Relaxed structures: ZrTiSi

Biaxial strain was applied to ZrTiSi in the (001) plane. Positive strain is tensile. Indices refer to the conventional cell of the ordered crystal (I4/mmm). The atoms and the rest of the lattice relaxed, so that the only stress is the imposed one.

ZrTiSi (I4/mmm), relaxed in LDA (Quantum ESPRESSO):
{"group": "I4/mmm", "cell": {"a": 3.7, "c": 14.589}, "sites": [["Si", "4e", 0, 0, 0.3694], ["Ti", "4c", 0, 0.5, 0], ["Zr", "4e", 0, 0, 0.1792]]}

ZrTiSi (I4/mmm), -1.2% biaxial strain in the (001) plane, relaxed in r2SCAN (our DFT code):
{"group": "I4/mmm", "cell": {"a": 3.733, "c": 14.848}, "sites": [["Si", "4e", 0, 0, 0.3701], ["Ti", "4c", 0, 0.5, 0], ["Zr", "4e", 0, 0, 0.1792]]}

ZrTiSi (I4/mmm), -1.2% biaxial strain in the (001) plane, relaxed in PBEsol (our DFT code):
{"group": "I4/mmm", "cell": {"a": 3.69, "c": 14.769}, "sites": [["Si", "4e", 0, 0, 0.3696], ["Ti", "4c", 0, 0.5, 0], ["Zr", "4e", 0, 0, 0.1799]]}

ZrTiSi (I4/mmm), -1.2% biaxial strain in the (001) plane, relaxed in LDA (Quantum ESPRESSO):
{"group": "I4/mmm", "cell": {"a": 3.656, "c": 14.68}, "sites": [["Si", "4e", 0, 0, 0.3696], ["Ti", "4c", 0, 0.5, 0], ["Zr", "4e", 0, 0, 0.1801]]}

ZrTiSi (I4/mmm), -1.2% biaxial strain in the (001) plane, relaxed in HSE06 (our DFT code):
{"group": "I4/mmm", "cell": {"a": 3.726, "c": 14.777}, "sites": [["Si", "4e", 0, 0, 0.3702], ["Ti", "4c", 0, 0.5, 0], ["Zr", "4e", 0, 0, 0.1791]]}

ZrTiSi (I4/mmm), +1.2% biaxial strain in the (001) plane, relaxed in r2SCAN (our DFT code):
{"group": "I4/mmm", "cell": {"a": 3.824, "c": 14.664}, "sites": [["Si", "4e", 0, 0, 0.37], ["Ti", "4c", 0, 0.5, 0], ["Zr", "4e", 0, 0, 0.1775]]}

ZrTiSi (I4/mmm), +1.2% biaxial strain in the (001) plane, relaxed in PBEsol (our DFT code):
{"group": "I4/mmm", "cell": {"a": 3.78, "c": 14.59}, "sites": [["Si", "4e", 0, 0, 0.3695], ["Ti", "4c", 0, 0.5, 0], ["Zr", "4e", 0, 0, 0.1782]]}

ZrTiSi (I4/mmm), +1.2% biaxial strain in the (001) plane, relaxed in LDA (Quantum ESPRESSO):
{"group": "I4/mmm", "cell": {"a": 3.745, "c": 14.498}, "sites": [["Si", "4e", 0, 0, 0.3694], ["Ti", "4c", 0, 0.5, 0], ["Zr", "4e", 0, 0, 0.1783]]}

ZrTiSi (I4/mmm), +1.2% biaxial strain in the (001) plane, relaxed in HSE06 (our DFT code):
{"group": "I4/mmm", "cell": {"a": 3.816, "c": 14.591}, "sites": [["Si", "4e", 0, 0, 0.3703], ["Ti", "4c", 0, 0.5, 0], ["Zr", "4e", 0, 0, 0.1774]]}

ZrTiSi (I4/mmm), +2.4% biaxial strain in the (001) plane, relaxed in r2SCAN (our DFT code):
{"group": "I4/mmm", "cell": {"a": 3.869, "c": 14.569}, "sites": [["Si", "4e", 0, 0, 0.37], ["Ti", "4c", 0, 0.5, 0], ["Zr", "4e", 0, 0, 0.1767]]}

ZrTiSi (I4/mmm), +2.4% biaxial strain in the (001) plane, relaxed in PBEsol (our DFT code):
{"group": "I4/mmm", "cell": {"a": 3.825, "c": 14.5}, "sites": [["Si", "4e", 0, 0, 0.3695], ["Ti", "4c", 0, 0.5, 0], ["Zr", "4e", 0, 0, 0.1773]]}

ZrTiSi (I4/mmm), +2.4% biaxial strain in the (001) plane, relaxed in LDA (Quantum ESPRESSO):
{"group": "I4/mmm", "cell": {"a": 3.789, "c": 14.408}, "sites": [["Si", "4e", 0, 0, 0.3693], ["Ti", "4c", 0, 0.5, 0], ["Zr", "4e", 0, 0, 0.1775]]}

ZrTiSi (I4/mmm), +2.4% biaxial strain in the (001) plane, relaxed in HSE06 (our DFT code):
{"group": "I4/mmm", "cell": {"a": 3.861, "c": 14.49}, "sites": [["Si", "4e", 0, 0, 0.3704], ["Ti", "4c", 0, 0.5, 0], ["Zr", "4e", 0, 0, 0.1765]]}

ZrTiSi (I4/mmm), +2.4% biaxial strain in the (001) plane, other dimensions held, relaxed in r2SCAN (our DFT code):
{"group": "I4/mmm", "cell": {"a": 3.869, "c": 14.758}, "sites": [["Si", "4e", 0, 0, 0.3702], ["Ti", "4c", 0, 0.5, 0], ["Zr", "4e", 0, 0, 0.1771]]}

ZrTiSi (I4/mmm), +2.4% biaxial strain in the (001) plane, other dimensions held, relaxed in PBEsol (our DFT code):
{"group": "I4/mmm", "cell": {"a": 3.825, "c": 14.678}, "sites": [["Si", "4e", 0, 0, 0.3697], ["Ti", "4c", 0, 0.5, 0], ["Zr", "4e", 0, 0, 0.1778]]}

ZrTiSi (I4/mmm), +2.4% biaxial strain in the (001) plane, other dimensions held, relaxed in LDA (Quantum ESPRESSO):
{"group": "I4/mmm", "cell": {"a": 3.789, "c": 14.586}, "sites": [["Si", "4e", 0, 0, 0.3695], ["Ti", "4c", 0, 0.5, 0], ["Zr", "4e", 0, 0, 0.1779]]}

ZrTiSi (I4/mmm), +2.4% biaxial strain in the (001) plane, other dimensions held, relaxed in HSE06 (our DFT code):
{"group": "I4/mmm", "cell": {"a": 3.861, "c": 14.687}, "sites": [["Si", "4e", 0, 0, 0.3706], ["Ti", "4c", 0, 0.5, 0], ["Zr", "4e", 0, 0, 0.1769]]}
